Relaxed structures: Cu4ZnAl

Biaxial strain was applied to Cu4ZnAl in the (100) plane. Positive strain is tensile. Indices refer to the conventional cell of the ordered crystal (C2/m). The atoms and the rest of the lattice relaxed, so that the only stress is the imposed one.

Cu4ZnAl (C2/m), relaxed in BEEF-vdW (VASP):
{"group": "C2/m", "cell": {"a": 8.474, "b": 3.562, "c": 5.465, "beta": 108.93}, "sites": [["Al", "2c", 0, 0, 0.5], ["Cu", "4i", 0.1652, 0.5, 0.8317], ["Cu", "4i", 0.1686, 0.5, 0.3351], ["Zn", "2a", 0, 0, 0]]}

Cu4ZnAl (C2/m), -1.5% biaxial strain in the (100) plane, relaxed in PBEsol (our DFT code):
{"group": "C2/m", "cell": {"a": 8.398, "b": 3.426, "c": 5.251, "beta": 108.42}, "sites": [["Al", "2c", 0, 0, 0.5], ["Cu", "4i", 0.166, 0.5, 0.8339], ["Cu", "4i", 0.1688, 0.5, 0.3335], ["Zn", "2a", 0, 0, 0]]}

Cu4ZnAl (C2/m), -1.5% biaxial strain in the (100) plane, relaxed in BEEF-vdW (VASP):
{"group": "C2/m", "cell": {"a": 8.583, "b": 3.508, "c": 5.384, "beta": 108.47}, "sites": [["Al", "2c", 0, 0, 0.5], ["Cu", "4i", 0.1651, 0.5, 0.832], ["Cu", "4i", 0.1687, 0.5, 0.3348], ["Zn", "2a", 0, 0, 0]]}

Cu4ZnAl (C2/m), -1.5% biaxial strain in the (100) plane, relaxed in r2SCAN (our DFT code) (doubtful: it relaxed to a cell whose proportions differ from the given one's by over 8%):
{"group": "C2/m", "cell": {"a": 8.724, "b": 3.201, "c": 5.47, "beta": 108.23}, "sites": [["Al", "2c", 0, 0, 0.5], ["Cu", "4i", 0.1656, 0.5, 0.8343], ["Cu", "4i", 0.1695, 0.5, 0.3331], ["Zn", "2a", 0, 0, 0]]}

Cu4ZnAl (C2/m), -1.5% biaxial strain in the (100) plane, relaxed in HSE06 (our DFT code):
{"group": "C2/m", "cell": {"a": 8.517, "b": 3.481, "c": 5.323, "beta": 108.4}, "sites": [["Al", "2c", 0, 0, 0.5], ["Cu", "4i", 0.1649, 0.5, 0.8326], ["Cu", "4i", 0.1689, 0.5, 0.3341], ["Zn", "2a", 0, 0, 0]]}

Cu4ZnAl (C2/m), -0.75% biaxial strain in the (100) plane, relaxed in PBEsol (our DFT code):
{"group": "C2/m", "cell": {"a": 8.33, "b": 3.452, "c": 5.291, "beta": 108.65}, "sites": [["Al", "2c", 0, 0, 0.5], ["Cu", "4i", 0.1661, 0.5, 0.8338], ["Cu", "4i", 0.1687, 0.5, 0.3336], ["Zn", "2a", 0, 0, 0]]}

Cu4ZnAl (C2/m), -0.75% biaxial strain in the (100) plane, relaxed in BEEF-vdW (VASP):
{"group": "C2/m", "cell": {"a": 8.52, "b": 3.535, "c": 5.425, "beta": 108.7}, "sites": [["Al", "2c", 0, 0, 0.5], ["Cu", "4i", 0.1652, 0.5, 0.8319], ["Cu", "4i", 0.1687, 0.5, 0.3349], ["Zn", "2a", 0, 0, 0]]}

Cu4ZnAl (C2/m), -0.75% biaxial strain in the (100) plane, relaxed in r2SCAN (our DFT code) (doubtful: it relaxed to a cell whose proportions differ from the given one's by over 8%):
{"group": "C2/m", "cell": {"a": 8.651, "b": 3.226, "c": 5.512, "beta": 108.56}, "sites": [["Al", "2c", 0, 0, 0.5], ["Cu", "4i", 0.1656, 0.5, 0.8345], ["Cu", "4i", 0.1696, 0.5, 0.3331], ["Zn", "2a", 0, 0, 0]]}

Cu4ZnAl (C2/m), -0.75% biaxial strain in the (100) plane, relaxed in HSE06 (our DFT code):
{"group": "C2/m", "cell": {"a": 8.461, "b": 3.507, "c": 5.363, "beta": 108.54}, "sites": [["Al", "2c", 0, 0, 0.5], ["Cu", "4i", 0.1652, 0.5, 0.8325], ["Cu", "4i", 0.1687, 0.5, 0.3343], ["Zn", "2a", 0, 0, 0]]}

Cu4ZnAl (C2/m), +0.75% biaxial strain in the (100) plane, relaxed in PBEsol (our DFT code):
{"group": "C2/m", "cell": {"a": 8.233, "b": 3.504, "c": 5.371, "beta": 109.04}, "sites": [["Al", "2c", 0, 0, 0.5], ["Cu", "4i", 0.1663, 0.5, 0.8337], ["Cu", "4i", 0.1685, 0.5, 0.3336], ["Zn", "2a", 0, 0, 0]]}

Cu4ZnAl (C2/m), +0.75% biaxial strain in the (100) plane, relaxed in r2SCAN (our DFT code) (doubtful: it relaxed to a cell whose proportions differ from the given one's by over 8%):
{"group": "C2/m", "cell": {"a": 8.524, "b": 3.274, "c": 5.595, "beta": 109.2}, "sites": [["Al", "2c", 0, 0, 0.5], ["Cu", "4i", 0.1658, 0.5, 0.8346], ["Cu", "4i", 0.1697, 0.5, 0.3331], ["Zn", "2a", 0, 0, 0]]}

Cu4ZnAl (C2/m), +0.75% biaxial strain in the (100) plane, relaxed in HSE06 (our DFT code):
{"group": "C2/m", "cell": {"a": 8.392, "b": 3.56, "c": 5.444, "beta": 108.99}, "sites": [["Al", "2c", 0, 0, 0.5], ["Cu", "4i", 0.1653, 0.5, 0.8322], ["Cu", "4i", 0.1687, 0.5, 0.3345], ["Zn", "2a", 0, 0, 0]]}

Cu4ZnAl (C2/m), +1.5% biaxial strain in the (100) plane, relaxed in PBEsol (our DFT code):
{"group": "C2/m", "cell": {"a": 8.192, "b": 3.53, "c": 5.411, "beta": 109.26}, "sites": [["Al", "2c", 0, 0, 0.5], ["Cu", "4i", 0.1666, 0.5, 0.8336], ["Cu", "4i", 0.1684, 0.5, 0.3336], ["Zn", "2a", 0, 0, 0]]}

Cu4ZnAl (C2/m), +1.5% biaxial strain in the (100) plane, relaxed in r2SCAN (our DFT code) (doubtful: it relaxed to a cell whose proportions differ from the given one's by over 8%):
{"group": "C2/m", "cell": {"a": 8.474, "b": 3.299, "c": 5.637, "beta": 109.49}, "sites": [["Al", "2c", 0, 0, 0.5], ["Cu", "4i", 0.1658, 0.5, 0.8346], ["Cu", "4i", 0.1697, 0.5, 0.3331], ["Zn", "2a", 0, 0, 0]]}

Cu4ZnAl (C2/m), +1.5% biaxial strain in the (100) plane, relaxed in HSE06 (our DFT code):
{"group": "C2/m", "cell": {"a": 8.362, "b": 3.587, "c": 5.485, "beta": 109.3}, "sites": [["Al", "2c", 0, 0, 0.5], ["Cu", "4i", 0.1653, 0.5, 0.832], ["Cu", "4i", 0.1686, 0.5, 0.3347], ["Zn", "2a", 0, 0, 0]]}

Cu4ZnAl (C2/m), +1.5% biaxial strain in the (100) plane, other dimensions held, relaxed in PBEsol (our DFT code):
{"group": "C2/m", "cell": {"a": 8.291, "b": 3.53, "c": 5.411, "beta": 109.09}, "sites": [["Al", "2c", 0, 0, 0.5], ["Cu", "4i", 0.1663, 0.5, 0.8337], ["Cu", "4i", 0.1687, 0.5, 0.3337], ["Zn", "2a", 0, 0, 0]]}

Cu4ZnAl (C2/m), +1.5% biaxial strain in the (100) plane, other dimensions held, relaxed in r2SCAN (our DFT code) (doubtful: it relaxed to a cell whose proportions differ from the given one's by over 8%):
{"group": "C2/m", "cell": {"a": 8.598, "b": 3.299, "c": 5.637, "beta": 109.14}, "sites": [["Al", "2c", 0, 0, 0.5], ["Cu", "4i", 0.1657, 0.5, 0.8346], ["Cu", "4i", 0.1699, 0.5, 0.3332], ["Zn", "2a", 0, 0, 0]]}

Cu4ZnAl (C2/m), +1.5% biaxial strain in the (100) plane, other dimensions held, relaxed in HSE06 (our DFT code):
{"group": "C2/m", "cell": {"a": 8.436, "b": 3.587, "c": 5.485, "beta": 109.01}, "sites": [["Al", "2c", 0, 0, 0.5], ["Cu", "4i", 0.1651, 0.5, 0.832], ["Cu", "4i", 0.1688, 0.5, 0.3347], ["Zn", "2a", 0, 0, 0]]}
